Orthorhombic TaW4Mo3 from first principles

The starting structure is that of W (Im-3m), with 3/8 of the W replaced by Mo and 1/8 of the W replaced by Ta in one ordered arrangement.

VASP relaxed the cell in r2SCAN, with PBE PAW potentials (Mo_sv, Ta_pv, W_sv), a 450 eV cutoff, Gaussian smearing of 0.1 eV. A copy was also relaxed with the machine-learned potential PET-OMat-S.

Computing times, on virtual CPUs of a shared server
Method | k-points | One run
r2SCAN (VASP) | 14×14×2 | not given
r2SCAN (GPAW) | 14×14×2 | 3.8 min on 8 CPUs
SCAN (VASP) | 14×14×2 | not given
PET-OMat-S | n/a | under 1 s on 1 CPU
One run is the wall time to compute the 8-atom cell from scratch, at fixed geometry with those k-points, plus any analysis of its bands, orbitals and charges, which differs between methods.

The density of states is a broadened average over interpolated bands, and can be 20% or more from the value at the Fermi level itself. The k-mesh alone can make changes of about 3% in the density of states, so its trend here is hardly resolved.

Property | r2SCAN | PET-OMat-S
Formation energy (eV/atom) | −0.035 | −0.035
Volume per atom (Å³) | 16.09 | 16.25
Bulk modulus (GPa) | n/a | 264
Density of states at E_F (states/eV per atom) | 0.41 | n/a

It has no band gap in r2SCAN, and the states at the Fermi level are mainly Mo d and W d.

At 0 K, PET-OMat-S finds no imaginary vibration in a supercell of 32 atoms.

The crystal is orthorhombic (Cmmm). Its primitive cell in POSCAR format:
TaW4Mo3
1.0
-2.2568 0 1.591
2.2568 0 1.591
0 17.9276 0
Mo Ta W
3 1 4
Direct
0.5 0.5 0.8719
0 0 0.5
0.5 0.5 0.1281
0 0 0
0 0 0.7485
0.5 0.5 0.6242
0.5 0.5 0.3758
0 0 0.2515